Relaxed structures: In4AlP5

Films of In4AlP5 with (100) faces were cut to different thicknesses. Each has the bulk's composition, and bare surfaces. Indices refer to the conventional cell of the ordered crystal (Imm2). On the cubic axes of the simpler crystal in which Al and In aren't told apart, (100) is of the type {110}. The in-plane lattice was held at the bulk's, and all atoms relaxed.

The (100) surface of In4AlP5 (Imm2), 4.1 Å film, relaxed in PBE (VASP):
20
Lattice="5.8597 0 0 0 20.7389 0 0 0 15.0713" pbc="T T F"
P 1.507 0 6.214
P 1.719 4.198 6.188
P 1.719 16.541 6.188
P 1.735 8.444 6.402
P 1.735 12.295 6.402
In 2.692 2.043 7.13
In 2.692 18.696 7.13
In 2.738 6.266 7.261
Al 2.699 10.369 7.337
In 2.738 14.473 7.261
Al 5.628 0 7.734
In 5.668 4.104 7.81
In 5.668 16.635 7.81
In 5.621 8.326 7.941
In 5.621 12.413 7.941
P 4.665 1.926 8.669
P 4.665 18.813 8.669
P 4.649 6.172 8.883
P 4.437 10.369 8.857
P 4.649 14.567 8.883

The (100) surface of In4AlP5 (Imm2), 6.2 Å film, relaxed in PBE (VASP):
30
Lattice="5.8597 0 0 0 20.7389 0 0 0 17.1426" pbc="T T F"
P 1.471 4.182 6.225
P 1.471 16.557 6.225
P 1.508 8.461 6.277
P 1.508 12.278 6.277
P 1.304 0 6.41
In 2.721 2.063 6.847
In 2.741 6.302 6.807
In 2.741 14.437 6.807
In 2.721 18.676 6.847
Al 2.679 10.369 6.944
Al 0.222 0 8.571
P 4.657 1.969 8.571
In 0.271 4.122 8.571
P 4.623 6.234 8.571
In 0.231 8.37 8.571
P 4.41 10.369 8.571
In 0.231 12.369 8.571
P 4.623 14.505 8.571
In 0.271 16.617 8.571
P 4.657 18.77 8.571
Al 2.679 10.369 10.199
In 2.721 2.063 10.295
In 2.741 6.302 10.336
In 2.741 14.437 10.336
In 2.721 18.676 10.295
P 1.304 0 10.732
P 1.471 4.182 10.918
P 1.508 8.461 10.866
P 1.508 12.278 10.866
P 1.471 16.557 10.918

The (100) surface of In4AlP5 (Imm2), 8.3 Å film, relaxed in PBE (VASP):
40
Lattice="5.8597 0 0 0 20.7389 0 0 0 19.2138" pbc="T T F"
P 1.481 4.194 6.173
P 1.481 16.545 6.173
P 1.521 8.478 6.319
P 1.521 12.261 6.319
P 1.283 0 6.35
In 2.65 2.061 6.916
In 2.683 6.3 6.94
In 2.683 14.439 6.94
In 2.65 18.677 6.916
Al 2.645 10.369 7.119
Al 0.116 0 8.419
In 0.155 4.114 8.389
In 0.155 16.625 8.389
In 0.135 8.362 8.492
In 0.135 12.376 8.492
P 4.586 1.957 8.562
P 4.562 6.225 8.646
P 4.562 14.513 8.646
P 4.586 18.782 8.562
P 4.358 10.369 8.736
P 1.428 0 10.478
P 1.632 4.144 10.568
P 1.632 16.595 10.568
In 3.065 2.007 10.722
P 1.656 8.412 10.651
P 1.656 12.327 10.651
In 3.065 18.732 10.722
In 3.085 6.256 10.824
Al 3.046 10.369 10.795
In 3.085 14.483 10.824
Al 5.575 0 12.094
In 5.612 4.069 12.274
In 5.58 8.308 12.298
In 5.58 12.431 12.298
In 5.612 16.67 12.274
P 4.451 1.891 12.895
P 4.213 10.369 12.863
P 4.451 18.847 12.895
P 4.411 6.176 13.041
P 4.411 14.563 13.041
